Computed properties of WSe3 (Pbcm)

WSe3 was built from WO3 (Pbcm) by replacing O by Se.

Method
We optimised the atoms and lattice with plane-wave r2SCAN in our DFT code, keeping the symmetry. For comparison we relaxed it with the hybrid HSE06 (our DFT code) and PBEsol (our DFT code).

Computing times, on virtual CPUs of a shared AMD EPYC server
Method | k-points | One run
r2SCAN (our DFT code) | 7×4×4 | 97 s on 4 CPUs
PBEsol (our DFT code) | 7×4×4 | 2.3 min on 2 CPUs
r2SCAN (our DFT code, second run) | 7×4×4 | 55 s on 4 CPUs
v2-sregTM (VASP) | 7×4×4 | not given
HSE06 (our DFT code) | 7×4×4 | 1.7 min on 16 CPUs
HSE12 (our DFT code) | 4×2×2 | 2 min on 4 CPUs
One run is the wall time to compute the 16-atom cell from scratch, at fixed geometry with those k-points, plus any analysis of its bands, orbitals and charges, which differs between methods. Semilocal runs correct the energies, forces and stresses of HSE12 (our DFT code) for a coarse k-mesh, and a single run's time leaves them out.

An atom moved by 1.2 Å as the cell relaxed, so its bonds may not be those that it was built with. The cell's proportions changed by 62% as it relaxed. A machine-learned potential finds that this structure, once disturbed, distorts and gains at least 148 meV per atom. Spin-orbit coupling is left out of the properties listed below, though the crystal holds W.

Structure
The crystal is orthorhombic (Pbcm). Its primitive cell in fractional coordinates:
a, b, c = 6.74, 12.646, 7.838 Å; α, β, γ = 90°, 90°, 90°
Se 0 0.5 0.5
Se 0 0.5 0
Se 0 0 0.5
Se 0 0 0
Se 0.8227 0.763 0.75
Se 0.1773 0.237 0.25
Se 0.8227 0.737 0.25
Se 0.1773 0.263 0.75
Se 0.5223 0.0036 0.75
Se 0.4777 0.9964 0.25
Se 0.5223 0.4964 0.25
Se 0.4777 0.5036 0.75
W 0.1651 0.4409 0.75
W 0.8349 0.5591 0.25
W 0.1651 0.0591 0.25
W 0.8349 0.9409 0.75

Properties
Property | Method and value
Band gap (eV) | r2SCAN gives 0.00, HSE06 gives 0.45, PBEsol gives 0.00
Formation energy (eV/atom) | r2SCAN gives 0.023, HSE06 gives 0.086, PBEsol gives 0.197
Volume per atom (Å³) | r2SCAN gives 41.76, HSE06 gives 46.51, PBEsol gives 37.67
Bulk modulus (GPa) | PBEsol gives 8

It has no band gap in r2SCAN.

Stability
At 0 K, r2SCAN finds it unstable, with imaginary vibration at the zone centre (down to 56i cm⁻¹). In r2SCAN it is unstable against its elements.